Relaxed structures from a DFT study of Ta on Y's site in YOF (R-3m)

They can include metastable forms and reference structures, such as a clean host or a free molecule. Learned potentials proposed many of the starting structures, and made any amorphous part.

A periodic cell (22 F, 22 O, 1 Ta and 21 Y atoms, charge -1, net moment 1 μB), relaxed in DD-RSH-CAM:
66
Lattice="7.5924 -6.5752 0 -7.5924 -2.1917 6.2998 -1.8981 -7.6711 -6.2998" pbc="T T T"
F 0.082 -8.866 -5.705
Y -1.914 -9.898 -4.613
Y 1.876 -9.842 -4.573
Y 3.888 -13.117 -4.503
O -1.816 -7.774 -4.3
O 1.932 -14.216 -3.966
O -0.065 -10.956 -3.964
O 3.719 -10.961 -3.999
O 1.89 -7.646 -4.013
O -0.001 -13.135 -2.267
O -5.743 -9.863 -2.33
O 1.893 -9.862 -2.346
O -1.936 -9.492 -2.347
O -0.004 -6.696 -2.287
O 5.674 -9.835 -2.239
Ta -1.943 -7.352 -2.196
O -3.862 -6.658 -2.13
Y 3.805 -10.993 -1.762
Y -0.048 -4.428 -1.761
Y -3.806 -10.879 -1.739
Y -0.014 -10.87 -1.724
Y -5.739 -7.7 -1.696
Y 1.906 -7.704 -1.734
Y 5.681 -7.652 -1.721
F -1.926 -11.89 -0.861
F -1.888 -5.648 -0.774
F -5.621 -12.036 -0.748
F 1.864 -11.955 -0.676
F -7.613 -8.782 -0.67
F 3.74 -8.804 -0.695
F 1.836 -5.489 -0.728
F -0.019 -2.199 -0.695
F -4.02 -8.912 -0.559
F 0.228 -8.887 -0.554
F -1.879 -14.099 0.601
F -0.085 -11.027 0.731
F 5.629 -7.72 0.67
F -5.763 -7.593 0.694
F 1.97 -7.601 0.742
F -3.717 -4.406 0.677
F -0.067 -4.41 0.656
F 3.708 -4.347 0.669
F -3.767 -11.035 0.75
F -1.912 -7.696 0.844
Y -3.79 -8.773 1.743
Y -0.037 -8.771 1.732
Y -7.629 -8.707 1.741
Y 3.791 -8.741 1.743
Y -5.704 -5.469 1.746
Y -1.918 -12.1 1.825
Y -1.906 -5.515 1.767
Y 1.924 -5.479 1.778
O -1.912 -9.886 2.341
O 1.885 -9.866 2.265
O -3.828 -6.571 2.315
O 0.023 -6.567 2.304
O -7.552 -6.542 2.337
O -1.887 -3.286 2.337
O -3.793 -8.758 4.035
O -0.011 -8.756 4.012
O -5.706 -5.465 4.024
O -1.903 -5.5 3.993
Y -0.008 -6.551 4.542
Y -5.713 -3.296 4.548
Y -3.815 -6.564 4.567
F -1.889 -7.652 5.66

A periodic cell (22 F, 22 O, 1 Ta and 21 Y atoms, charge -2), relaxed in DD-RSH-CAM:
66
Lattice="7.5924 -6.5752 0 -7.5924 -2.1917 6.2998 -1.8981 -7.6711 -6.2998" pbc="T T T"
F 0.165 -8.907 -5.766
Y -1.927 -9.887 -4.587
Y 1.886 -9.872 -4.578
Y 3.942 -13.222 -4.403
O -1.65 -7.804 -4.37
O -0.04 -10.953 -3.963
O 3.739 -10.961 -3.998
O 1.897 -7.645 -4.013
O 1.885 -9.848 -2.353
O -0.018 -13.127 -2.263
O -5.742 -9.875 -2.306
O 5.68 -9.828 -2.262
O -1.873 -9.621 -2.329
O -0.129 -6.723 -2.333
Ta -2.118 -7.5 -2.235
O -3.896 -6.532 -1.9
Y -3.79 -10.875 -1.775
Y 1.845 -7.694 -1.754
Y -0.075 -4.456 -1.758
Y 3.792 -10.952 -1.742
Y -0.017 -10.878 -1.73
Y -5.71 -7.691 -1.726
Y 5.674 -7.642 -1.719
F -5.57 -12.059 -0.783
F -1.936 -11.919 -0.8
F 1.78 -5.533 -0.784
F -7.602 -8.779 -0.684
F 3.737 -8.771 -0.701
F -1.862 -5.518 -0.701
F -0.03 -2.199 -0.694
F 1.778 -11.903 -0.615
F -3.854 -8.846 -0.646
F 0.251 -8.9 -0.536
F -1.864 -14.117 0.618
F 3.626 -4.332 0.615
F -3.788 -10.984 0.737
F 5.63 -7.712 0.66
F -5.706 -7.619 0.674
F 1.964 -7.596 0.74
F -3.766 -4.377 0.695
F -0.008 -4.4 0.684
F -0.113 -11.003 0.786
F -1.909 -7.689 0.857
Y -3.785 -8.761 1.742
Y -0.034 -8.767 1.736
Y -7.584 -8.717 1.72
Y -5.705 -5.451 1.747
Y -1.907 -5.519 1.731
Y -1.931 -12.095 1.805
Y 3.809 -8.714 1.764
Y 1.911 -5.465 1.778
O -1.928 -9.874 2.346
O 1.887 -9.852 2.277
O -7.561 -6.554 2.336
O -3.832 -6.561 2.311
O 0.023 -6.573 2.305
O 3.779 -6.528 2.337
O -1.906 -3.32 2.309
O -3.814 -8.754 4.018
O -0.01 -8.762 4.009
O -5.708 -5.473 4.024
O -1.884 -5.502 3.969
Y -3.798 -6.559 4.565
Y -0.014 -6.559 4.556
Y -5.714 -3.306 4.555
F -1.895 -7.658 5.615

A periodic cell (22 F, 22 O, 1 Ta and 21 Y atoms, charge -4), relaxed in DD-RSH-CAM:
66
Lattice="7.5924 -6.5752 0 -7.5924 -2.1917 6.2998 -1.8981 -7.6711 -6.2998" pbc="T T T"
F 0.17 -8.912 -5.747
Y -1.939 -9.898 -4.583
Y 1.904 -9.853 -4.565
Y 3.954 -13.248 -4.371
O -1.634 -7.818 -4.344
O 1.904 -14.18 -3.952
O 3.746 -10.984 -3.98
O 1.879 -7.644 -3.993
O -0.008 -10.935 -3.946
O -0.013 -13.13 -2.26
O -5.726 -9.856 -2.306
O 1.901 -9.855 -2.33
O 5.691 -9.809 -2.291
O -1.836 -9.662 -2.313
O -0.184 -6.729 -2.305
Ta -2.131 -7.562 -2.208
O 3.658 -6.616 -2.22
O -3.865 -6.517 -1.857
Y -3.776 -10.845 -1.771
Y -0.004 -10.913 -1.709
Y 3.834 -10.923 -1.708
Y -5.699 -7.679 -1.713
Y 1.808 -7.703 -1.721
Y -0.06 -4.406 -1.729
F -5.582 -12.042 -0.783
F 1.723 -5.538 -0.766
F -1.911 -11.888 -0.735
F -7.556 -8.788 -0.654
F -3.821 -8.822 -0.655
F 3.758 -8.79 -0.693
F -0.015 -2.228 -0.669
F 1.784 -11.927 -0.628
F -1.847 -5.336 -0.613
F 0.255 -8.927 -0.484
F -1.852 -14.152 0.618
F -1.908 -7.653 0.609
F 3.629 -4.31 0.585
F -3.825 -10.999 0.732
F 5.642 -7.697 0.652
F -5.708 -7.617 0.672
F 2.035 -7.575 0.708
F 0.06 -4.359 0.723
F -3.826 -4.342 0.698
F -0.079 -11.05 0.787
Y -7.563 -8.73 1.724
Y -1.927 -12.126 1.782
Y -3.679 -8.675 1.817
Y -0.141 -8.705 1.812
Y 3.815 -8.722 1.756
Y -1.89 -5.625 1.796
Y -5.737 -5.41 1.755
Y 1.952 -5.437 1.766
O 0.126 -6.529 2.243
O -1.934 -9.98 2.262
O 1.891 -9.826 2.286
O -3.908 -6.484 2.257
O -1.91 -3.314 2.295
O -7.568 -6.587 2.354
O -5.708 -5.48 4.02
O -1.843 -5.339 4.035
O 0.101 -8.835 4.074
Y -1.921 -9.702 4.5
Y -3.658 -6.609 4.49
Y -0.109 -6.638 4.484
Y -5.659 -3.337 4.562
F -1.893 -7.646 5.733

A periodic cell (22 F, 22 O, 1 Ta and 21 Y atoms), relaxed in DD-RSH-CAM:
66
Lattice="7.5924 -6.5752 0 -7.5924 -2.1917 6.2998 -1.8981 -7.6711 -6.2998" pbc="T T T"
F 0.015 -8.8 -5.627
Y 3.771 -13.19 -4.596
Y -1.94 -9.875 -4.594
Y 1.889 -9.862 -4.548
O -1.822 -7.616 -4.158
O 3.779 -10.996 -4.011
O 1.892 -7.653 -3.964
O 1.9 -14.181 -3.948
O -0.01 -10.931 -3.941
O 0.012 -13.156 -2.256
O -5.72 -9.875 -2.266
O 1.933 -9.862 -2.315
O 5.689 -9.851 -2.337
O -0.279 -6.759 -2.336
O -1.767 -9.734 -2.222
Ta -2.196 -7.851 -2.178
O -3.614 -6.53 -2.215
Y -3.819 -10.965 -1.754
Y 0.081 -10.959 -1.689
Y 3.833 -10.898 -1.705
Y -5.681 -7.691 -1.741
Y 1.823 -7.701 -1.72
Y 5.682 -7.671 -1.743
Y -0.072 -4.452 -1.723
F -3.661 -8.703 -0.82
F 1.77 -5.555 -0.802
F -5.669 -12.05 -0.692
F 1.96 -12.071 -0.734
F -1.921 -11.971 -0.743
F -7.566 -8.764 -0.677
F 3.785 -8.777 -0.687
F -0.051 -2.21 -0.666
F 0.267 -8.917 -0.514
F -1.896 -5.19 -0.536
F -1.881 -14.183 0.651
F 0.006 -11.089 0.735
F -3.812 -10.904 0.691
F -5.621 -7.694 0.656
F 5.655 -7.688 0.686
F 0.083 -4.363 0.742
F 3.701 -4.398 0.667
F -1.908 -7.666 0.831
F 1.979 -7.596 0.771
F -3.865 -4.341 0.769
Y -1.899 -12.07 1.737
Y -7.54 -8.757 1.71
Y -1.908 -5.517 1.747
Y -3.764 -8.753 1.789
Y -0.011 -8.739 1.756
Y 3.804 -8.748 1.79
Y -5.7 -5.461 1.794
Y 1.881 -5.453 1.795
O -1.886 -9.88 2.309
O 1.875 -9.844 2.337
O -7.573 -6.631 2.345
O -3.828 -6.566 2.339
O 0.009 -6.56 2.336
O -1.871 -3.329 2.325
O -3.798 -8.768 4.02
O -0.025 -8.75 4.048
O -5.728 -5.475 4.039
O -1.916 -5.492 4.031
Y -3.825 -6.572 4.574
Y -0.009 -6.559 4.579
Y -5.732 -3.296 4.581
F -1.923 -7.67 5.661

A periodic cell (22 F, 22 O, 1 Ta and 21 Y atoms, charge -2, net moment 2 μB), relaxed in DD-RSH-CAM:
66
Lattice="7.5924 -6.5752 0 -7.5924 -2.1917 6.2998 -1.8981 -7.6711 -6.2998" pbc="T T T"
F 0.024 -8.797 -5.691
Y -1.817 -9.89 -4.573
Y 3.731 -13.107 -4.536
Y 1.859 -9.825 -4.501
O -1.997 -7.608 -4.105
O 0.052 -11.07 -4.03
O 3.814 -10.92 -4.027
O -4.017 -6.463 -2.368
O 0.02 -13.181 -2.293
O -1.943 -9.965 -2.261
O 2 -9.908 -2.257
O 5.708 -9.833 -2.319
Ta -1.218 -8.066 -2.305
O 0.064 -6.487 -2.245
Y 0.066 -10.956 -1.783
Y 1.92 -7.72 -1.798
Y -3.827 -10.957 -1.723
Y 3.845 -11.011 -1.737
Y -5.659 -7.676 -1.742
Y 5.682 -7.665 -1.737
Y -0.028 -4.361 -1.719
F -5.69 -12.055 -0.696
F -1.865 -12.081 -0.707
F -7.582 -8.797 -0.679
F 3.816 -8.746 -0.689
F 1.944 -5.483 -0.684
F -0.001 -2.19 -0.684
F 1.851 -12.039 -0.624
F -3.996 -8.865 -0.611
F -0.037 -8.775 -0.574
F -1.894 -5.248 -0.575
F -1.885 -14.229 0.66
F -3.746 -11.006 0.67
F -0.021 -10.96 0.709
F 1.88 -7.701 0.66
F 5.687 -7.693 0.664
F -5.726 -7.626 0.717
F -3.857 -4.364 0.723
F 0.072 -4.381 0.709
F 3.814 -4.381 0.674
F -1.898 -7.633 0.9
Y -1.899 -12.061 1.728
Y -7.536 -8.816 1.722
Y 3.807 -8.789 1.72
Y -3.744 -8.731 1.694
Y -5.73 -5.479 1.749
Y -1.898 -5.484 1.731
Y 1.912 -5.527 1.735
Y -0.031 -8.75 1.754
O -5.578 -9.831 2.239
O -1.892 -9.872 2.306
O 1.866 -9.858 2.297
O -7.603 -6.585 2.313
O 0.021 -6.562 2.321
O 3.771 -6.631 2.256
O -3.828 -6.538 2.314
O -1.887 -3.293 2.286
O -3.771 -8.752 3.991
O -0.007 -8.757 4.021
O -5.708 -5.466 4.019
O -1.9 -5.489 4.011
O -3.819 -2.224 3.962
Y -5.698 -3.283 4.535
Y -3.804 -6.578 4.557
Y 0.013 -6.553 4.574
F -1.903 -7.667 5.601

A periodic cell (22 F, 22 O, 1 Ta and 21 Y atoms, charge -1, net moment 3 μB), relaxed in DD-RSH-CAM:
66
Lattice="7.5924 -6.5752 0 -7.5924 -2.1917 6.2998 -1.8981 -7.6711 -6.2998" pbc="T T T"
F 0.075 -8.826 -5.673
Y 3.777 -13.157 -4.561
Y -1.902 -9.876 -4.588
Y 1.903 -9.855 -4.59
O -1.814 -7.691 -4.279
O -0.021 -10.967 -4.015
O 3.769 -10.979 -4.003
O 1.921 -7.654 -4.032
O 1.9 -9.847 -2.367
O 0.005 -13.137 -2.269
O -5.737 -9.872 -2.309
O 5.679 -9.871 -2.26
O -1.788 -9.641 -2.345
Ta -2.159 -7.451 -2.254
O -0.035 -6.726 -2.34
O -3.933 -6.491 -2.159
Y -3.763 -10.837 -1.76
Y -0.008 -10.878 -1.74
Y 3.761 -10.915 -1.726
Y -5.712 -7.698 -1.723
Y 1.858 -7.691 -1.739
Y 5.686 -7.663 -1.726
Y -0.05 -4.473 -1.743
F -1.92 -11.926 -0.814
F -1.927 -5.639 -0.78
F -5.639 -12.042 -0.732
F -7.598 -8.78 -0.679
F 3.745 -8.783 -0.691
F 1.823 -5.502 -0.721
F -0.021 -2.193 -0.68
F 1.852 -11.919 -0.631
F -3.926 -8.836 -0.558
F 0.271 -8.922 -0.523
F -1.877 -14.123 0.628
F -3.763 -11.009 0.729
F 5.63 -7.699 0.661
F -5.746 -7.597 0.683
F -3.727 -4.376 0.699
F -0.07 -4.41 0.658
F 3.75 -4.377 0.661
F -0.083 -11.044 0.774
F 1.959 -7.611 0.751
F -1.902 -7.689 0.885
Y -0.024 -8.762 1.738
Y -7.548 -8.748 1.711
Y -1.915 -12.078 1.786
Y -3.77 -8.761 1.758
Y 3.802 -8.743 1.761
Y -5.726 -5.473 1.758
Y -1.907 -5.51 1.76
Y 1.894 -5.477 1.771
O -1.909 -9.891 2.346
O 1.89 -9.87 2.286
O -7.59 -6.605 2.349
O -3.838 -6.558 2.316
O 0.019 -6.562 2.317
O 3.782 -6.542 2.31
O -1.87 -3.286 2.328
O -3.794 -8.752 4.035
O -0.011 -8.757 4.021
O -5.726 -5.481 4.029
O -1.903 -5.488 3.994
Y -3.81 -6.556 4.557
Y -0.004 -6.543 4.558
Y -5.715 -3.301 4.554
F -1.892 -7.657 5.651

A periodic cell (22 F, 22 O and 22 Y atoms), relaxed in DD-RSH-CAM:
66
Lattice="7.5924 -6.5752 0 -7.5924 -2.1917 6.2998 -1.8981 -7.6711 -6.2998" pbc="T T T"
F -0.007 -8.781 -5.608
Y 3.79 -13.153 -4.562
Y -1.904 -9.862 -4.56
Y 1.893 -9.861 -4.56
O -0.005 -10.964 -4.001
O 3.791 -10.968 -4.004
O -1.905 -7.663 -4.016
O 1.894 -7.664 -4.011
O -0.004 -13.157 -2.299
O -5.703 -9.861 -2.309
O -1.897 -9.852 -2.307
O 1.894 -9.86 -2.309
O 5.69 -9.858 -2.311
O -3.798 -6.584 -2.293
O -0.008 -6.587 -2.301
Y 3.793 -10.958 -1.751
Y -3.802 -10.956 -1.745
Y -0.005 -10.958 -1.748
Y -5.698 -7.673 -1.746
Y -1.901 -7.672 -1.748
Y 1.893 -7.671 -1.748
Y 5.692 -7.672 -1.747
Y -0.006 -4.384 -1.745
F -5.688 -12.043 -0.698
F -1.91 -12.045 -0.716
F 1.895 -12.043 -0.705
F -7.596 -8.778 -0.688
F -3.807 -8.787 -0.683
F 0.007 -8.781 -0.684
F 3.791 -8.779 -0.697
F -1.896 -5.467 -0.697
F 1.884 -5.481 -0.702
F -0.009 -2.194 -0.7
F -1.893 -14.229 0.681
F -3.792 -10.97 0.704
F -0.014 -10.976 0.692
F -5.697 -7.66 0.675
F -1.906 -7.667 0.671
F 1.899 -7.669 0.687
F 5.687 -7.678 0.687
F -3.796 -4.392 0.693
F -0.005 -4.381 0.693
F 3.781 -4.378 0.68
Y -1.901 -12.053 1.738
Y -7.598 -8.766 1.737
Y -3.798 -8.769 1.736
Y -0.001 -8.767 1.735
Y 3.795 -8.766 1.737
Y -5.697 -5.485 1.74
Y -1.905 -5.482 1.735
Y 1.891 -5.482 1.739
O -1.899 -9.853 2.294
O 1.891 -9.865 2.289
O -7.591 -6.582 2.302
O -3.803 -6.581 2.297
O -0.006 -6.577 2.294
O 3.794 -6.572 2.292
O -1.902 -3.292 2.301
O -3.8 -8.77 4.001
O -0.003 -8.766 3.996
O -5.695 -5.476 3.999
O -1.906 -5.486 3.993
Y -3.802 -6.578 4.554
Y -0.006 -6.576 4.553
Y -5.696 -3.284 4.551
F -1.899 -7.67 5.615

A periodic cell (22 F, 22 O, 1 Ta and 21 Y atoms, charge -3, net moment 1 μB), relaxed in HSE06:
66
Lattice="7.5924 -6.5752 0 -7.5924 -2.1917 6.2998 -1.8981 -7.6711 -6.2998" pbc="T T T"
F 0.089 -8.914 -5.741
Y 3.864 -13.204 -4.622
Y -1.901 -9.897 -4.568
Y 1.896 -9.856 -4.579
O -1.739 -7.764 -4.345
O 3.658 -11.05 -3.998
O 0.024 -10.949 -3.971
O 1.917 -9.822 -2.364
O 0.015 -13.142 -2.267
O 5.66 -9.799 -2.335
O -1.806 -9.717 -2.327
Ta -2.316 -7.454 -2.309
O -0.041 -6.711 -2.313
Y -3.758 -10.842 -1.838
Y -5.622 -7.761 -1.76
Y 1.85 -7.694 -1.758
Y 5.674 -7.655 -1.763
Y -0.092 -4.483 -1.78
Y 3.849 -11.002 -1.75
Y 0.008 -10.881 -1.741
O -3.754 -6.627 -1.396
F -5.592 -12.023 -0.785
F -1.936 -11.968 -0.822
F 1.824 -5.498 -0.78
F -7.585 -8.809 -0.694
F 3.777 -8.816 -0.704
F -0.061 -2.202 -0.724
F 1.806 -11.823 -0.633
F -4.13 -9.092 -0.467
F 0.26 -8.904 -0.53
F -1.816 -5.118 -0.495
F -1.879 -14.14 0.585
F 5.62 -7.686 0.602
F 3.695 -4.35 0.575
F 1.994 -7.584 0.707
F -5.771 -7.55 0.66
F 0.136 -4.348 0.721
F -3.744 -11.117 0.803
F -0.148 -11.031 0.761
F -1.918 -7.67 0.81
F -3.836 -4.353 0.783
Y -3.791 -8.751 1.742
Y -0.048 -8.762 1.714
Y 3.821 -8.709 1.73
Y -1.923 -5.516 1.727
Y -5.721 -5.439 1.717
Y -1.952 -12.139 1.79
Y -7.589 -8.709 1.753
Y 1.916 -5.441 1.768
O -5.692 -9.825 2.247
O -1.929 -9.851 2.308
O 1.838 -9.836 2.254
O -7.57 -6.555 2.319
O -3.843 -6.569 2.304
O 0.022 -6.567 2.28
O 3.779 -6.463 2.292
O -1.889 -3.326 2.252
O -3.884 -2.234 3.92
O -3.811 -8.755 4.022
O -0.02 -8.747 3.996
O -5.715 -5.462 4.003
O -1.895 -5.49 3.963
Y -3.822 -6.54 4.544
Y 0.014 -6.534 4.52
Y -5.737 -3.301 4.532
F -1.877 -7.65 5.567

A periodic cell (22 F, 22 O, 1 Ta and 21 Y atoms, charge -3, net moment 1 μB), relaxed in DD-RSH-CAM:
66
Lattice="7.5924 -6.5752 0 -7.5924 -2.1917 6.2998 -1.8981 -7.6711 -6.2998" pbc="T T T"
F 0.094 -8.922 -5.745
Y 3.869 -13.207 -4.64
Y -1.894 -9.896 -4.573
Y 1.899 -9.857 -4.577
O -1.734 -7.767 -4.348
O 1.899 -7.634 -4.05
O 3.654 -11.053 -3.997
O 0.028 -10.951 -3.971
O 1.914 -9.819 -2.364
O 0.011 -13.143 -2.274
O 5.661 -9.797 -2.34
O -1.802 -9.727 -2.338
Ta -2.328 -7.453 -2.319
O -0.031 -6.706 -2.323
Y -3.763 -10.843 -1.832
Y -5.621 -7.767 -1.755
Y 1.848 -7.696 -1.755
Y 5.673 -7.655 -1.765
Y -0.095 -4.479 -1.778
Y 3.852 -11 -1.744
Y 0.01 -10.879 -1.737
O -3.764 -6.621 -1.401
F -5.592 -12.028 -0.788
F -1.938 -11.969 -0.826
F 1.824 -5.496 -0.784
F -7.587 -8.811 -0.696
F 3.78 -8.812 -0.701
F -0.06 -2.203 -0.73
F 1.802 -11.815 -0.629
F -4.135 -9.099 -0.459
F 0.27 -8.909 -0.522
F -1.814 -5.107 -0.488
F -1.879 -14.138 0.584
F 5.622 -7.687 0.599
F 3.69 -4.348 0.569
F 1.997 -7.584 0.711
F -5.773 -7.55 0.662
F 0.14 -4.345 0.725
F -3.746 -11.121 0.813
F -0.149 -11.031 0.764
F -1.923 -7.666 0.837
F -3.837 -4.353 0.792
Y -3.794 -8.752 1.743
Y -0.048 -8.763 1.714
Y 3.822 -8.708 1.729
Y -1.926 -5.513 1.728
Y -5.722 -5.439 1.715
Y -1.954 -12.138 1.79
Y -7.59 -8.712 1.752
Y 1.915 -5.441 1.766
O -1.929 -9.845 2.312
O 1.834 -9.838 2.257
O -7.572 -6.557 2.321
O -3.845 -6.569 2.308
O 0.02 -6.566 2.282
O 3.777 -6.458 2.291
O -1.884 -3.322 2.259
O -3.882 -2.237 3.916
O -3.812 -8.755 4.023
O -0.017 -8.751 3.997
O -5.711 -5.461 3.997
O -1.893 -5.49 3.96
Y -3.822 -6.54 4.542
Y 0.014 -6.535 4.518
Y -5.734 -3.301 4.531
F -1.877 -7.65 5.557

A periodic cell (22 F, 22 O, 1 Ta and 21 Y atoms, charge -3, atomic moments summing to 0.8 μB), relaxed in r2SCAN:
66
Lattice="7.5924 -6.5752 0 -7.5924 -2.1917 6.2998 -1.8981 -7.6711 -6.2998" pbc="T T T"
F 0.081 -8.908 -5.735
Y 3.868 -13.204 -4.614
Y -1.903 -9.892 -4.581
Y 1.897 -9.856 -4.588
O -1.739 -7.76 -4.351
O 3.667 -11.044 -4
O 0.016 -10.949 -3.976
O 1.92 -9.828 -2.362
O 0.013 -13.143 -2.263
O 5.661 -9.793 -2.33
O -1.811 -9.707 -2.317
Ta -2.315 -7.453 -2.303
O -0.055 -6.721 -2.303
Y -3.761 -10.842 -1.824
Y 5.673 -7.652 -1.753
Y -0.089 -4.481 -1.776
Y 3.845 -10.998 -1.737
Y 0.003 -10.882 -1.734
Y -5.628 -7.752 -1.746
Y 1.849 -7.694 -1.748
O -3.753 -6.625 -1.361
F -5.602 -12.02 -0.768
F -1.934 -11.969 -0.801
F 1.828 -5.495 -0.766
F -7.584 -8.804 -0.687
F 3.774 -8.81 -0.697
F -0.06 -2.204 -0.719
F 1.808 -11.844 -0.641
F -4.121 -9.075 -0.479
F 0.243 -8.896 -0.544
F -1.822 -5.132 -0.508
F -1.875 -14.147 0.592
F 5.626 -7.69 0.608
F 3.708 -4.354 0.589
F -0.135 -11.029 0.748
F -5.763 -7.561 0.662
F 1.985 -7.589 0.7
F 0.124 -4.353 0.706
F -3.746 -11.104 0.78
F -1.914 -7.672 0.764
F -3.834 -4.354 0.764
Y -0.048 -8.76 1.701
Y -7.586 -8.713 1.74
Y -3.789 -8.749 1.727
Y 3.818 -8.713 1.73
Y -1.922 -5.517 1.714
Y -5.714 -5.443 1.708
Y -1.949 -12.132 1.781
Y 1.913 -5.445 1.755
O -5.691 -9.828 2.243
O 1.841 -9.836 2.246
O -1.892 -3.329 2.248
O -1.927 -9.853 2.299
O -7.565 -6.552 2.312
O -3.837 -6.569 2.301
O 0.021 -6.567 2.276
O 3.778 -6.464 2.292
O -3.888 -2.234 3.929
O -3.814 -8.756 4.025
O -0.017 -8.748 3.999
O -5.714 -5.467 4.01
O -1.892 -5.484 3.971
Y 0.01 -6.538 4.535
Y -5.733 -3.301 4.541
Y -3.814 -6.543 4.554
F -1.881 -7.648 5.574
